Relaxed structures: ScGaO3

In ScGaO3, every Sc atom was replaced by Al or In. Each began in the structure of ScGaO3, and the atoms and the lattice relaxed within its symmetry.

AlGaO3 (Pnma), unstable to distortion according to a learned potential, relaxed in PBE (VASP):
{"group": "Pnma", "cell": {"a": 4.965, "b": 7.848, "c": 4.946}, "sites": [["Al", "4c", 0.0139, 0.25, 0.0102], ["Ga", "4b", 0, 0, 0.5], ["O", "4c", 0.1333, 0.75, 0.645], ["O", "8d", 0.1709, 0.5815, 0.1598]]}

InGaO3 (Pnma), relaxed in PBE (VASP):
{"group": "Pnma", "cell": {"a": 5.412, "b": 7.823, "c": 5.209}, "sites": [["Ga", "4b", 0, 0, 0.5], ["In", "4c", 0.0587, 0.25, 0.9761], ["O", "4c", 0.06, 0.75, 0.6289], ["O", "8d", 0.1997, 0.5697, 0.197]]}

InGaO3 (Pnma), held on the lattice of ScGaO3, relaxed in PBE (VASP):
{"group": "Pnma", "cell": {"a": 5.381, "b": 7.644, "c": 5.066}, "sites": [["Ga", "4b", 0, 0, 0.5], ["In", "4c", 0.0641, 0.25, 0.9756], ["O", "4c", 0.0563, 0.75, 0.6263], ["O", "8d", 0.1968, 0.5678, 0.1922]]}
